Relaxed structures: Ba3Au2Ge4

Films of Ba3Au2Ge4 were cut with (001) or (110) faces. Each has the bulk's composition, and bare surfaces. Indices refer to the conventional cell of the ordered crystal (C2/m). The in-plane lattice was held at the bulk's, and all atoms relaxed.

The (001) surface of Ba3Au2Ge4 (C2/m), 9.0 Å film, relaxed in r2SCAN:
9
Lattice="4.4412 0 0 -2.2206 6.2889 0 0 0 19.9796" pbc="T T F"
Ge 0 1.093 6.634
Ba 0 4.728 6.853
Au 2.221 1.978 7.431
Ge 2.221 3.74 9.337
Ba 0 0.897 9.99
Ge 0 4.343 10.642
Au 0 6.105 12.548
Ba 2.221 3.355 13.127
Ge 0 0.701 13.345

The (001) surface of Ba3Au2Ge4 (C2/m), 9.0 Å film, relaxed in PBEsol:
9
Lattice="4.4111 0 0 -2.2055 6.197 0 0 0 19.9796" pbc="T T F"
Ge 0 1.006 6.691
Ba 0 4.614 6.896
Au 2.206 1.914 7.472
Ge 2.206 3.699 9.327
Ba 0 0.884 9.99
Ge 0 4.266 10.653
Au 0 6.051 12.508
Ba 2.206 3.351 13.083
Ge 0 0.761 13.289

The (110) surface of Ba3Au2Ge4 (C2/m), 8.3 Å film, relaxed in r2SCAN:
18
Lattice="9.1311 0.0351 0 -0.5898 6.6434 0 0 0 20.4162" pbc="T T F"
Ba 2.71 5.396 6.79
Ge 8.541 4.905 6.913
Au 6.365 6.134 7.02
Ge 3.448 2.145 7.9
Ba 0.018 1.626 7.986
Ge 5.472 0.988 8.408
Ge 0.238 4.937 9.273
Ba 5.951 4.212 9.451
Au 2.397 3.605 9.779
Au 6.751 0.949 10.637
Ba 3.197 0.343 10.965
Ge 8.32 6.261 11.143
Ge 3.677 3.567 12.008
Ba -0.001 2.893 12.43
Ge 5.7 2.41 12.516
Au 2.193 5.064 13.396
Ge 0.018 6.294 13.503
Ba 5.849 5.802 13.627

The (110) surface of Ba3Au2Ge4 (C2/m), 8.3 Å film, relaxed in PBEsol:
18
Lattice="9.0183 0.0007 0 -0.6072 6.5497 0 0 0 20.4162" pbc="T T F"
Ba 2.649 5.296 6.845
Ge 8.393 4.74 6.923
Au 6.241 5.99 7.027
Ge 3.358 2.088 7.904
Ba -0.001 1.564 8.041
Ge 5.413 0.968 8.403
Ge 0.215 4.86 9.267
Ba 5.846 4.129 9.47
Au 2.345 3.54 9.795
Au 6.673 0.915 10.621
Ba 3.173 0.326 10.946
Ge 8.197 6.145 11.149
Ge 3.605 3.487 12.014
Ba 0.002 2.891 12.375
Ge 5.661 2.367 12.513
Au 2.17 5.014 13.389
Ge 0.018 6.265 13.493
Ba 5.762 5.709 13.571
